Relaxed structures: NbTi2MoS8

A uniaxial stress strained NbTi2MoS8 along [11-20]. Positive strain is tensile. The atoms and the rest of the lattice relaxed, so that the only stress is the imposed one.

NbTi2MoS8 (P-6m2), -1.6% uniaxial strain along [11-20], relaxed in PBE+D3(BJ) (VASP):
{"group": "Amm2", "cell": {"a": 23.6, "b": 3.209, "c": 5.675}, "sites": [["Mo", "2b", 0.5, 0, 0.3319], ["Nb", "2a", 0, 0, 0.3343], ["S", "4c", 0.0671, 0, 0.6659], ["S", "4c", 0.186, 0, 0.3354], ["S", "4c", 0.3145, 0, 0.3351], ["S", "4c", 0.4351, 0, 0.6641], ["Ti", "4c", 0.25, 0, 0.6664]]}

NbTi2MoS8 (P-6m2), -0.8% uniaxial strain along [11-20], relaxed in PBE+D3(BJ) (VASP):
{"group": "Amm2", "cell": {"a": 23.555, "b": 3.235, "c": 5.662}, "sites": [["Mo", "2b", 0.5, 0, 0.3329], ["Nb", "2a", 0, 0, 0.3336], ["S", "4c", 0.0671, 0, 0.6661], ["S", "4c", 0.1859, 0, 0.3343], ["S", "4c", 0.3144, 0, 0.3342], ["S", "4c", 0.4351, 0, 0.6656], ["Ti", "4c", 0.2499, 0, 0.6665]]}

NbTi2MoS8 (P-6m2), +0.8% uniaxial strain along [11-20], relaxed in PBE+D3(BJ) (VASP):
{"group": "Amm2", "cell": {"a": 23.467, "b": 3.288, "c": 5.635}, "sites": [["Mo", "2b", 0.5, 0, 0.6663], ["Nb", "2a", 0, 0, 0.6667], ["S", "4c", 0.0671, 0, 0.3325], ["S", "4c", 0.1858, 0, 0.6676], ["S", "4c", 0.3143, 0, 0.6676], ["S", "4c", 0.4351, 0, 0.3324], ["Ti", "4c", 0.2497, 0, 0.3333]]}

NbTi2MoS8 (P-6m2), +1.6% uniaxial strain along [11-20], relaxed in PBE+D3(BJ) (VASP):
{"group": "Amm2", "cell": {"a": 23.431, "b": 3.314, "c": 5.621}, "sites": [["Mo", "2b", 0.5, 0, 0.6659], ["Nb", "2a", 0, 0, 0.6667], ["S", "4c", 0.067, 0, 0.3316], ["S", "4c", 0.1858, 0, 0.6687], ["S", "4c", 0.3143, 0, 0.6687], ["S", "4c", 0.4351, 0, 0.3314], ["Ti", "4c", 0.2497, 0, 0.3333]]}

NbTi2MoS8 (P-6m2), +1.6% uniaxial strain along [11-20], other dimensions held, relaxed in PBE+D3(BJ) (VASP):
{"group": "Amm2", "cell": {"a": 23.507, "b": 3.314, "c": 5.649}, "sites": [["Mo", "2b", 0.5, 0, 0.6661], ["Nb", "2a", 0, 0, 0.6665], ["S", "4c", 0.0667, 0, 0.3318], ["S", "4c", 0.186, 0, 0.6682], ["S", "4c", 0.3141, 0, 0.6683], ["S", "4c", 0.4354, 0, 0.3319], ["Ti", "4c", 0.2497, 0, 0.3334]]}
